Relaxed structures: KSrNb2O6F

In KSrNb2O6F, one Nb atom in 8 was replaced by Ti, Hf or Ta. All runs used one cell of 44 atoms, in which the atoms and the lattice relaxed.

KSrNb2O6F (Immm), relaxed in r2SCAN:
{"group": "Immm", "cell": {"a": 3.861, "b": 7.683, "c": 22.407}, "sites": [["F", "4h", 0, 0.2319, 0.5], ["K", "4i", 0, 0, 0.2351], ["Nb", "8l", 0, 0.2529, 0.3929], ["O", "4i", 0, 0, 0.409], ["O", "4j", 0, 0.5, 0.4206], ["O", "8l", 0, 0.2481, 0.0847], ["O", "8l", 0, 0.2744, 0.3146], ["Sr", "2a", 0, 0, 0], ["Sr", "2d", 0, 0.5, 0]]}

KSrNb2O6F (Immm), relaxed in PBEsol:
{"group": "Immm", "cell": {"a": 3.853, "b": 7.661, "c": 22.28}, "sites": [["F", "4h", 0, 0.2282, 0.5], ["K", "4i", 0, 0, 0.2356], ["Nb", "8l", 0, 0.2534, 0.3933], ["O", "4i", 0, 0, 0.4081], ["O", "4j", 0, 0.5, 0.4219], ["O", "8l", 0, 0.2479, 0.0843], ["O", "8l", 0, 0.2768, 0.3144], ["Sr", "2a", 0, 0, 0], ["Sr", "2d", 0, 0.5, 0]]}

Ti substituting for Nb in KSrNb2O6F (Immm), 1 in 8, spin-polarized, relaxed in r2SCAN:
44
Lattice="-7.693 0 0 -3.8465 -7.6548 -0.0038 1.9233 3.8329 11.2664" pbc="T T T"
F -9.617 -5.614 0
F -5.769 -5.608 -0.002
F -5.772 -2.034 0.044
F -1.921 -2.039 0.011
O -5.77 0 1.801
O -1.923 -0.004 1.789
O -7.693 -5.756 1.902
O -3.847 -5.757 1.904
O -7.695 -1.899 1.927
O -3.845 -1.901 1.921
O -1.923 -3.824 2.048
O -5.77 -3.83 2.055
Nb -9.616 -5.76 2.411
Nb -5.77 -5.768 2.411
Nb -5.769 -1.893 2.427
Nb -1.924 -1.891 2.432
O -9.616 -5.92 4.165
O -5.769 -5.934 4.164
O -5.769 -1.731 4.18
O -1.924 -1.729 4.184
K -7.69 -0.001 5.312
K -3.849 0.05 5.367
K -9.597 -3.864 6.014
K -5.789 -3.866 6.007
O -7.692 -2.098 7.073
O -3.848 -2.064 7.074
O -3.846 2.107 7.144
O -0.001 2.092 7.071
Nb -7.693 -1.969 8.83
Nb -3.847 -1.884 8.827
Ti -3.846 1.95 8.822
Nb 0 1.941 8.83
O -7.693 -0.007 9.226
O -3.846 0.012 9.223
O -5.769 -1.92 9.347
O -1.923 -1.92 9.345
O -5.777 1.933 9.348
O -1.916 1.933 9.35
O -7.693 -3.82 9.452
O -3.846 -3.809 9.45
Sr -5.755 0.03 11.213
Sr -1.938 0.03 11.212
Sr -5.756 3.803 11.233
Sr -1.937 3.804 11.233

Ti substituting for Nb in KSrNb2O6F (Immm), 1 in 8, spin-polarized, relaxed in PBEsol:
44
Lattice="-7.6745 0 0 -3.8372 -7.6305 -0.0041 1.9186 3.8212 11.2042" pbc="T T T"
F -9.594 -5.57 0
F -5.755 -5.561 0
F -5.757 -2.054 0.046
F -1.917 -2.057 0.011
O -5.756 0 1.764
O -1.919 -0.005 1.752
O -7.674 -5.74 1.884
O -3.838 -5.74 1.887
O -7.676 -1.892 1.908
O -3.835 -1.894 1.903
O -5.757 -3.818 2.07
O -1.918 -3.812 2.057
Nb -5.756 -5.754 2.391
Nb -9.593 -5.746 2.391
Nb -5.755 -1.884 2.407
Nb -1.919 -1.881 2.412
O -9.592 -5.921 4.145
O -5.756 -5.937 4.145
O -5.756 -1.704 4.161
O -1.918 -1.705 4.164
K -7.672 -0.001 5.291
K -3.84 0.052 5.351
K -9.574 -3.853 5.974
K -5.776 -3.855 5.966
O -7.674 -2.106 7.031
O -3.838 -2.073 7.032
O -0.001 2.103 7.029
O -3.837 2.119 7.099
Nb -7.674 -1.964 8.789
Nb -3.837 -1.88 8.785
Ti -3.837 1.949 8.778
Nb 0 1.94 8.788
O -7.674 -0.006 9.16
O -3.837 0.015 9.155
O -5.756 -1.914 9.305
O -1.919 -1.915 9.303
O -5.761 1.929 9.303
O -1.913 1.929 9.305
O -7.674 -3.809 9.424
O -3.837 -3.796 9.423
Sr -5.741 0.031 11.14
Sr -1.934 0.031 11.14
Sr -5.742 3.789 11.167
Sr -1.933 3.79 11.167

Hf substituting for Nb in KSrNb2O6F (Immm), 1 in 8, spin-polarized, relaxed in r2SCAN:
44
Lattice="-7.7383 -0.0001 0 -3.8693 -7.7002 -0.0026 1.9347 3.8538 11.29" pbc="T T T"
F -5.822 -5.678 0.02
F -9.655 -5.605 0.021
F -5.799 -2.05 0.006
F -1.939 -2.067 0.04
O -5.806 -0.002 1.786
O -1.933 -0.002 1.806
O -7.739 -5.794 1.935
O -3.869 -5.788 1.887
O -7.738 -1.913 1.912
O -3.869 -1.909 1.924
O -5.804 -3.85 2.035
O -1.936 -3.851 2.083
Nb -9.678 -5.8 2.408
Nb -5.798 -5.797 2.404
Nb -5.805 -1.904 2.408
Nb -1.933 -1.905 2.419
O -9.707 -5.98 4.157
O -5.769 -5.953 4.156
O -5.812 -1.745 4.16
O -1.925 -1.734 4.171
K -3.867 0.026 5.29
K -0.002 0.003 5.322
K -9.656 -3.865 5.96
K -5.82 -3.86 5.974
O -3.87 2.13 6.971
O -7.746 -2.095 7.111
O -3.861 -2.084 7.104
O 0.002 2.106 7.112
Nb -7.74 -1.948 8.868
Nb -3.868 -1.941 8.861
Nb 0 1.949 8.872
Hf -3.869 1.953 8.862
O -3.868 -0.054 9.298
O -7.739 -0.003 9.255
O -5.804 -1.939 9.365
O -1.935 -1.937 9.386
O -5.851 1.94 9.423
O -1.887 1.943 9.418
O -7.739 -3.791 9.53
O -3.868 -3.842 9.493
Sr -5.799 -3.846 11.284
Sr -5.799 0.006 11.271
Sr -1.938 0.004 11.269
Sr 1.929 3.85 11.285

Hf substituting for Nb in KSrNb2O6F (Immm), 1 in 8, spin-polarized, relaxed in PBEsol:
44
Lattice="-7.7183 -0.0002 0.0002 -3.8593 -7.6745 -0.0051 1.9293 3.8448 11.2496" pbc="T T T"
F -9.627 -5.555 0.022
F -5.811 -5.628 0.019
F -5.784 -2.072 0.021
F -1.934 -2.093 0.045
O -5.79 -0.002 1.754
O -1.928 -0.003 1.769
O -7.719 -5.777 1.922
O -3.858 -5.77 1.865
O -7.719 -1.906 1.901
O -3.858 -1.902 1.914
O -9.648 -3.839 2.106
O -5.788 -3.838 2.052
Nb -9.655 -5.784 2.39
Nb -5.783 -5.783 2.384
Nb -5.79 -1.895 2.393
Nb -1.928 -1.895 2.406
O -9.689 -5.985 4.139
O -5.748 -5.959 4.135
O -5.8 -1.72 4.146
O -1.919 -1.704 4.158
K -3.858 0.049 5.31
K -0.002 0.004 5.318
K -9.622 -3.868 5.935
K -5.815 -3.863 5.947
O -3.86 2.155 6.939
O -7.728 -2.096 7.084
O -3.85 -2.095 7.076
O 0.001 2.119 7.086
Nb -7.72 -1.94 8.842
Nb -3.858 -1.934 8.833
Hf -3.86 1.961 8.809
Nb 0 1.951 8.846
O -3.858 -0.046 9.244
O -0.002 0.002 9.208
O -5.789 -1.929 9.336
O -1.93 -1.928 9.362
O -5.837 1.94 9.401
O -1.882 1.944 9.397
O -7.72 -3.774 9.522
O -3.858 -3.825 9.486
Sr -5.787 -3.834 11.227
Sr -5.78 0.015 11.204
Sr -1.938 0.013 11.202
Sr -5.792 3.835 11.231

Ta substituting for Nb in KSrNb2O6F (Immm), 1 in 8, relaxed in PBEsol:
44
Lattice="-7.7079 0 0.0001 -3.854 -7.6637 -0.0014 1.9268 3.834 11.1475" pbc="T T T"
Sr -7.705 -7.66 0
Sr -3.857 -7.661 0
F -9.633 -5.586 -0.001
F -5.783 -5.582 -0.001
Sr -7.711 -3.834 0.002
Sr -3.851 -3.835 0.002
F -1.927 -2.079 0
O -5.781 -0.001 1.741
O -1.927 0.001 1.744
O -7.708 -5.764 1.88
O -3.854 -5.764 1.874
O -7.708 -1.9 1.877
O -3.854 -1.9 1.877
O -5.781 -3.832 2.04
O -1.927 -3.832 2.043
Nb -9.636 -5.775 2.377
Nb -5.78 -5.773 2.377
Nb -5.781 -1.889 2.379
Nb -1.927 -1.89 2.379
O -9.64 -5.954 4.132
O -5.776 -5.95 4.132
O -5.782 -1.713 4.136
O -1.926 -1.713 4.133
K -3.853 0.017 5.266
K -0.001 0.001 5.251
K -9.626 -3.842 5.901
K -5.791 -3.841 5.903
O -7.709 -2.11 7.014
O -3.853 -2.12 7.012
O -3.854 2.128 7.001
O 0 2.118 7.014
Nb -7.708 -1.937 8.769
Nb -3.854 -1.939 8.767
Ta -3.854 1.947 8.775
Nb 0 1.945 8.77
O -3.854 0.002 9.095
O 0 0.002 9.106
O -5.782 -1.931 9.266
O -1.927 -1.931 9.269
O -5.78 1.933 9.266
O -1.928 1.933 9.267
O -7.708 -3.829 9.404
O -3.854 -3.83 9.402
F -3.854 1.752 11.132
